Crystal record: Y2Ni5Si2 (P4/mmm)

Y2Ni5Si2 was modelled from Y2Pd5Si2 (P4/mmm) by replacing Pd by Ni.

The geometry is from r2SCAN (500 eV cutoff) under symmetry constraints. Values from the hybrid HSE06, PBEsol and the machine-learned potential SevenNet-l3i5 follow a separate relaxation.

Computing times, on virtual CPUs of a shared AMD EPYC server
Method | k-points | One run
r2SCAN | 8×8×4 | 49 s on 1 CPU
PBEsol | 8×8×4 | 38 s on 1 CPU
r2SCAN+rVV10 | 8×8×4 | 27 s on 1 CPU
HSE06 | 8×8×4 | 42 s on 6 CPUs
SevenNet-l3i5 | n/a | under 1 s on 1 CPU
One run is the wall time to compute the 9-atom cell from scratch, at fixed geometry with those k-points, plus any analysis of its bands, orbitals and charges, which differs between methods.

The properties listed below are for a state with no moment on Ni. HSE06 tends to make a metal's bands too wide and its moments too large, so a GGA is often nearer to measurement. The density of states is a broadened average over interpolated bands, and can be 20% or more from the value at the Fermi level itself.

{"space_group": "P4/mmm (No. 123)", "abc_angstrom": [3.989, 3.989, 8.218], "angles": [90, 90, 90], "sites": [["Si", "2h", 0.5, 0.5, 0.3475], ["Y", "1a", 0, 0, 0], ["Y", "1b", 0, 0, 0.5], ["Ni", "1c", 0.5, 0.5, 0], ["Ni", "4i", 0, 0.5, 0.2229]]}

Property | Method and value
Formation energy (eV/atom) | r2SCAN gives −0.572, HSE06 gives −0.620, PBEsol gives −0.618, SevenNet-l3i5 gives −0.572
Volume per atom (Å³) | r2SCAN gives 14.53, HSE06 gives 14.52, PBEsol gives 14.25, SevenNet-l3i5 gives 14.92
Bulk modulus (GPa) | r2SCAN gives 134, HSE06 gives 131, PBEsol gives 138, SevenNet-l3i5 gives 119
Density of states at E_F (states/eV per atom) | r2SCAN gives 0.50, HSE06 gives 0.35, PBEsol gives 0.52
Shear modulus (GPa) | r2SCAN gives 52, HSE06 gives 52, PBEsol gives 51, SevenNet-l3i5 gives 30
Debye temperature from elasticity (K) | r2SCAN gives 381, HSE06 gives 382, PBEsol gives 377, SevenNet-l3i5 gives 294

It has no band gap in r2SCAN. It has none in HSE06 either.

At 0 K, PBEsol finds no imaginary vibration at the zone centre, though SevenNet-l3i5 finds it unstable, with imaginary vibration in a supercell of 36 atoms (down to 45i cm⁻¹).